Relaxed structures: VRh3

In VRh3, one Rh atom in 24 was replaced by Mn, Sn or Bi. All runs used one cell of 32 atoms, in which the atoms and the lattice relaxed.

VRh3 (Pm-3m), relaxed in r2SCAN+rVV10:
{"group": "Pm-3m", "cell": {"a": 3.763}, "sites": [["Rh", "3c", 0, 0.5, 0.5], ["V", "1a", 0, 0, 0]]}

Mn substituting for Rh in VRh3 (Pm-3m), 1 in 24, spin-polarized, relaxed in r2SCAN:
{"group": "P4/mmm", "cell": {"a": 7.569, "c": 7.508}, "sites": [["Mn", "1a", 0, 0, 0], ["Rh", "1b", 0, 0, 0.5], ["Rh", "1c", 0.5, 0.5, 0], ["Rh", "1d", 0.5, 0.5, 0.5], ["Rh", "2e", 0, 0.5, 0.5], ["Rh", "2f", 0, 0.5, 0], ["Rh", "8s", 0, 0.2494, 0.2475], ["Rh", "8t", 0.2498, 0.5, 0.2512], ["V", "4j", 0.254, 0.254, 0], ["V", "4k", 0.2495, 0.2495, 0.5]]}

Mn substituting for Rh in VRh3 (Pm-3m), 1 in 24, spin-polarized, relaxed in PBEsol:
{"group": "P4/mmm", "cell": {"a": 7.51, "c": 7.477}, "sites": [["Mn", "1a", 0, 0, 0], ["Rh", "1b", 0, 0, 0.5], ["Rh", "1c", 0.5, 0.5, 0], ["Rh", "1d", 0.5, 0.5, 0.5], ["Rh", "2e", 0, 0.5, 0.5], ["Rh", "2f", 0, 0.5, 0], ["Rh", "8s", 0, 0.2484, 0.2454], ["Rh", "8t", 0.2497, 0.5, 0.251], ["V", "4j", 0.2488, 0.2488, 0], ["V", "4k", 0.2506, 0.2506, 0.5]]}

Mn substituting for Rh in VRh3 (Pm-3m), 1 in 24, spin-polarized, relaxed in r2SCAN+rVV10:
{"group": "P4/mmm", "cell": {"a": 7.546, "c": 7.486}, "sites": [["Mn", "1a", 0, 0, 0], ["Rh", "1b", 0, 0, 0.5], ["Rh", "1c", 0.5, 0.5, 0], ["Rh", "1d", 0.5, 0.5, 0.5], ["Rh", "2e", 0, 0.5, 0.5], ["Rh", "2f", 0, 0.5, 0], ["Rh", "8s", 0, 0.2493, 0.2473], ["Rh", "8t", 0.2498, 0.5, 0.2512], ["V", "4j", 0.2537, 0.2537, 0], ["V", "4k", 0.2496, 0.2496, 0.5]]}

Sn substituting for Rh in VRh3 (Pm-3m), 1 in 24, relaxed in r2SCAN:
{"group": "P4/mmm", "cell": {"a": 7.618, "c": 7.523}, "sites": [["Rh", "1b", 0, 0, 0.5], ["Rh", "1c", 0.5, 0.5, 0], ["Rh", "1d", 0.5, 0.5, 0.5], ["Rh", "2e", 0, 0.5, 0.5], ["Rh", "2f", 0, 0.5, 0], ["Rh", "8s", 0, 0.2535, 0.2541], ["Rh", "8t", 0.2502, 0.5, 0.2495], ["Sn", "1a", 0, 0, 0], ["V", "4j", 0.2632, 0.2632, 0], ["V", "4k", 0.248, 0.248, 0.5]]}

Sn substituting for Rh in VRh3 (Pm-3m), 1 in 24, relaxed in PBEsol:
{"group": "P4/mmm", "cell": {"a": 7.576, "c": 7.493}, "sites": [["Rh", "1b", 0, 0, 0.5], ["Rh", "1c", 0.5, 0.5, 0], ["Rh", "1d", 0.5, 0.5, 0.5], ["Rh", "2e", 0, 0.5, 0.5], ["Rh", "2f", 0, 0.5, 0], ["Rh", "8s", 0, 0.2537, 0.2542], ["Rh", "8t", 0.2502, 0.5, 0.2495], ["Sn", "1a", 0, 0, 0], ["V", "4j", 0.2627, 0.2627, 0], ["V", "4k", 0.2482, 0.2482, 0.5]]}

Sn substituting for Rh in VRh3 (Pm-3m), 1 in 24, relaxed in r2SCAN+rVV10:
{"group": "P4/mmm", "cell": {"a": 7.595, "c": 7.502}, "sites": [["Rh", "1b", 0, 0, 0.5], ["Rh", "1c", 0.5, 0.5, 0], ["Rh", "1d", 0.5, 0.5, 0.5], ["Rh", "2e", 0, 0.5, 0.5], ["Rh", "2f", 0, 0.5, 0], ["Rh", "8s", 0, 0.2535, 0.2539], ["Rh", "8t", 0.2502, 0.5, 0.2496], ["Sn", "1a", 0, 0, 0], ["V", "4j", 0.2628, 0.2628, 0], ["V", "4k", 0.2482, 0.2482, 0.5]]}

Sn substituting for Rh in VRh3 (Pm-3m), 1 in 24, relaxed in HISS:
{"group": "P4/mmm", "cell": {"a": 7.56, "c": 7.433}, "sites": [["Rh", "1b", 0, 0, 0.5], ["Rh", "1c", 0.5, 0.5, 0], ["Rh", "1d", 0.5, 0.5, 0.5], ["Rh", "2e", 0, 0.5, 0.5], ["Rh", "2f", 0, 0.5, 0], ["Rh", "8s", 0, 0.2532, 0.2542], ["Rh", "8t", 0.2502, 0.5, 0.2492], ["Sn", "1a", 0, 0, 0], ["V", "4j", 0.2641, 0.2641, 0], ["V", "4k", 0.2478, 0.2478, 0.5]]}

Sn substituting for Rh in VRh3 (Pm-3m), 1 in 24, relaxed in HSE06:
{"group": "P4/mmm", "cell": {"a": 7.581, "c": 7.472}, "sites": [["Rh", "1b", 0, 0, 0.5], ["Rh", "1c", 0.5, 0.5, 0], ["Rh", "1d", 0.5, 0.5, 0.5], ["Rh", "2e", 0, 0.5, 0.5], ["Rh", "2f", 0, 0.5, 0], ["Rh", "8s", 0, 0.2533, 0.2544], ["Rh", "8t", 0.2502, 0.5, 0.2491], ["Sn", "1a", 0, 0, 0], ["V", "4j", 0.2643, 0.2643, 0], ["V", "4k", 0.2475, 0.2475, 0.5]]}

Bi substituting for Rh in VRh3 (Pm-3m), 1 in 24, relaxed in r2SCAN:
{"group": "P4/mmm", "cell": {"a": 7.636, "c": 7.549}, "sites": [["Bi", "1a", 0, 0, 0], ["Rh", "1b", 0, 0, 0.5], ["Rh", "1c", 0.5, 0.5, 0], ["Rh", "1d", 0.5, 0.5, 0.5], ["Rh", "2e", 0, 0.5, 0.5], ["Rh", "2f", 0, 0.5, 0], ["Rh", "8s", 0, 0.2553, 0.2574], ["Rh", "8t", 0.2503, 0.5, 0.2492], ["V", "4j", 0.2663, 0.2663, 0], ["V", "4k", 0.2479, 0.2479, 0.5]]}

Bi substituting for Rh in VRh3 (Pm-3m), 1 in 24, relaxed in PBEsol:
{"group": "P4/mmm", "cell": {"a": 7.593, "c": 7.519}, "sites": [["Bi", "1a", 0, 0, 0], ["Rh", "1b", 0, 0, 0.5], ["Rh", "1c", 0.5, 0.5, 0], ["Rh", "1d", 0.5, 0.5, 0.5], ["Rh", "2e", 0, 0.5, 0.5], ["Rh", "2f", 0, 0.5, 0], ["Rh", "8s", 0, 0.2554, 0.2573], ["Rh", "8t", 0.2504, 0.5, 0.2494], ["V", "4j", 0.2657, 0.2657, 0], ["V", "4k", 0.2481, 0.2481, 0.5]]}

Bi substituting for Rh in VRh3 (Pm-3m), 1 in 24, relaxed in r2SCAN+rVV10:
{"group": "P4/mmm", "cell": {"a": 7.612, "c": 7.527}, "sites": [["Bi", "1a", 0, 0, 0], ["Rh", "1b", 0, 0, 0.5], ["Rh", "1c", 0.5, 0.5, 0], ["Rh", "1d", 0.5, 0.5, 0.5], ["Rh", "2e", 0, 0.5, 0.5], ["Rh", "2f", 0, 0.5, 0], ["Rh", "8s", 0, 0.2553, 0.2571], ["Rh", "8t", 0.2504, 0.5, 0.2495], ["V", "4j", 0.2659, 0.2659, 0], ["V", "4k", 0.2482, 0.2482, 0.5]]}

Bi substituting for Rh in VRh3 (Pm-3m), 1 in 24, relaxed in HISS:
{"group": "P4/mmm", "cell": {"a": 7.579, "c": 7.452}, "sites": [["Bi", "1a", 0, 0, 0], ["Rh", "1b", 0, 0, 0.5], ["Rh", "1c", 0.5, 0.5, 0], ["Rh", "1d", 0.5, 0.5, 0.5], ["Rh", "2e", 0, 0.5, 0.5], ["Rh", "2f", 0, 0.5, 0], ["Rh", "8s", 0, 0.2547, 0.2569], ["Rh", "8t", 0.2503, 0.5, 0.2489], ["V", "4j", 0.2671, 0.2671, 0], ["V", "4k", 0.2475, 0.2475, 0.5]]}

Bi substituting for Rh in VRh3 (Pm-3m), 1 in 24, relaxed in HSE06:
{"group": "P4/mmm", "cell": {"a": 7.599, "c": 7.493}, "sites": [["Bi", "1a", 0, 0, 0], ["Rh", "1b", 0, 0, 0.5], ["Rh", "1c", 0.5, 0.5, 0], ["Rh", "1d", 0.5, 0.5, 0.5], ["Rh", "2e", 0, 0.5, 0.5], ["Rh", "2f", 0, 0.5, 0], ["Rh", "8s", 0, 0.2549, 0.2571], ["Rh", "8t", 0.2503, 0.5, 0.2488], ["V", "4j", 0.2672, 0.2672, 0], ["V", "4k", 0.2473, 0.2473, 0.5]]}
